Relaxed structures: Ni2SbTe3

In Ni2SbTe3, one Ni atom in 12 (next to 6 Te) was replaced by Mn or Ga. All runs used one cell of 36 atoms, in which the atoms and the lattice relaxed.

Ni2SbTe3 (P-3m1), relaxed in r2SCAN:
{"group": "P-3m1", "cell": {"a": 7.721, "c": 5.302}, "sites": [["Ni", "1a", 0, 0, 0], ["Ni", "3e", 0, 0.5, 0], ["Sb", "2d", "1/3", "2/3", 0.7469], ["Te", "6i", 0.1705, 0.341, 0.2392]]}

Ni2SbTe3 (P-3m1), relaxed in PBEsol:
{"group": "P-3m1", "cell": {"a": 7.609, "c": 5.159}, "sites": [["Ni", "1a", 0, 0, 0], ["Ni", "3e", 0, 0.5, 0], ["Sb", "2d", "1/3", "2/3", 0.7362], ["Te", "6i", 0.1697, 0.3395, 0.2495]]}

Ni2SbTe3 (started in P-3m1), relaxed in HISS:
{"group": "P-3", "cell": {"a": 7.706, "c": 5.204}, "sites": [["Ni", "1a", 0, 0, 0], ["Ni", "3e", 0, 0.5, 0], ["Sb", "2d", "1/3", "2/3", 0.7499], ["Te", "6g", 0.1707, 0.8287, 0.2346]]}

Ni2SbTe3 (started in P-3m1), relaxed in HSE06:
{"group": "P-3", "cell": {"a": 7.719, "c": 5.188}, "sites": [["Ni", "1a", 0, 0, 0], ["Ni", "3e", 0, 0.5, 0], ["Sb", "2d", "1/3", "2/3", 0.7444], ["Te", "6g", 0.1707, 0.8288, 0.2392]]}

Mn substituting for Ni (next to 6 Te) in Ni2SbTe3 (P-3m1), 1 in 12, spin-polarized, relaxed in r2SCAN:
{"group": "R-3", "cell": {"a": 13.477, "c": 15.947}, "sites": [["Mn", "3a", 0, 0, 0], ["Ni", "6c", 0, 0, 0.3339], ["Ni", "9e", 0, 0.5, 0], ["Ni", "18f", 0.0037, 0.501, 0.3333], ["Sb", "18f", 0.0003, 0.6656, 0.9173], ["Te", "18f", 0.0004, 0.1694, 0.2551], ["Te", "18f", 0.0008, 0.1812, 0.9166], ["Te", "18f", 0.0012, 0.8311, 0.4125]]}

Mn substituting for Ni (next to 6 Te) in Ni2SbTe3 (P-3m1), 1 in 12, spin-polarized, relaxed in PBEsol:
{"group": "R-3", "cell": {"a": 13.216, "c": 15.544}, "sites": [["Mn", "3a", 0, 0, 0], ["Ni", "6c", 0, 0, 0.3341], ["Ni", "9e", 0, 0.5, 0], ["Ni", "18f", 0.0002, 0.502, 0.6663], ["Sb", "18f", 0.0014, 0.6649, 0.2468], ["Te", "18f", 0.0004, 0.8304, 0.7484], ["Te", "18f", 0.0005, 0.8302, 0.4162], ["Te", "18f", 0.001, 0.1733, 0.914]]}

Mn substituting for Ni (next to 6 Te) in Ni2SbTe3 (P-3m1), 1 in 12, spin-polarized, relaxed in HISS (doubtful):
{"group": "R-3", "cell": {"a": 13.541, "c": 15.658}, "sites": [["Mn", "3a", 0, 0, 0], ["Ni", "6c", 0, 0, 0.3355], ["Ni", "9e", 0, 0.5, 0], ["Ni", "18f", 0.0049, 0.501, 0.3327], ["Sb", "18f", 0.0002, 0.6638, 0.9175], ["Te", "18f", 0.0004, 0.1712, 0.2547], ["Te", "18f", 0.0014, 0.8287, 0.415], ["Te", "18f", 0.0015, 0.1864, 0.9158]]}

Mn substituting for Ni (next to 6 Te) in Ni2SbTe3 (P-3m1), 1 in 12, spin-polarized, relaxed in HSE06 (doubtful):
{"group": "R-3", "cell": {"a": 13.466, "c": 15.706}, "sites": [["Mn", "3a", 0, 0, 0], ["Ni", "6c", 0, 0, 0.3349], ["Ni", "9e", 0, 0.5, 0], ["Ni", "18f", 0.0037, 0.5035, 0.3331], ["Sb", "18f", 0.0009, 0.665, 0.0849], ["Te", "18f", 0.0002, 0.8286, 0.2536], ["Te", "18f", 0.0013, 0.1728, 0.4153], ["Te", "18f", 0.0015, 0.8171, 0.9152]]}

Ga substituting for Ni (next to 6 Te) in Ni2SbTe3 (P-3m1), 1 in 12, relaxed in r2SCAN:
{"group": "R-3", "cell": {"a": 13.5, "c": 15.93}, "sites": [["Ga", "3a", 0, 0, 0], ["Ni", "6c", 0, 0, 0.3339], ["Ni", "9e", 0, 0.5, 0], ["Ni", "18f", 0.0034, 0.5027, 0.3338], ["Sb", "18f", 0.0002, 0.6655, 0.0828], ["Te", "18f", 0.0003, 0.8314, 0.2551], ["Te", "18f", 0.0006, 0.8173, 0.9158], ["Te", "18f", 0.0013, 0.1703, 0.4121]]}

Ga substituting for Ni (next to 6 Te) in Ni2SbTe3 (P-3m1), 1 in 12, relaxed in PBEsol:
{"group": "R-3", "cell": {"a": 13.31, "c": 15.457}, "sites": [["Ga", "3b", 0, 0, 0.5], ["Ni", "6c", 0, 0, 0.1669], ["Ni", "9d", 0, 0.5, 0.5], ["Ni", "18f", 0.0027, 0.5031, 0.8344], ["Sb", "18f", 0.0005, 0.3311, 0.0798], ["Te", "18f", 0.0006, 0.8316, 0.7506], ["Te", "18f", 0.0007, 0.8177, 0.4123], ["Te", "18f", 0.0014, 0.1696, 0.9152]]}

Ga substituting for Ni (next to 6 Te) in Ni2SbTe3 (P-3m1), 1 in 12, relaxed in HSE06:
{"group": "R-3", "cell": {"a": 13.458, "c": 15.721}, "sites": [["Ga", "3a", 0, 0, 0], ["Ni", "6c", 0, 0, 0.3346], ["Ni", "9e", 0, 0.5, 0], ["Ni", "18f", 0.0038, 0.5032, 0.3337], ["Sb", "18f", 0.0004, 0.6653, 0.0836], ["Te", "18f", 0, 0.1688, 0.7445], ["Te", "18f", 0.0011, 0.817, 0.9156], ["Te", "18f", 0.0013, 0.1709, 0.4123]]}
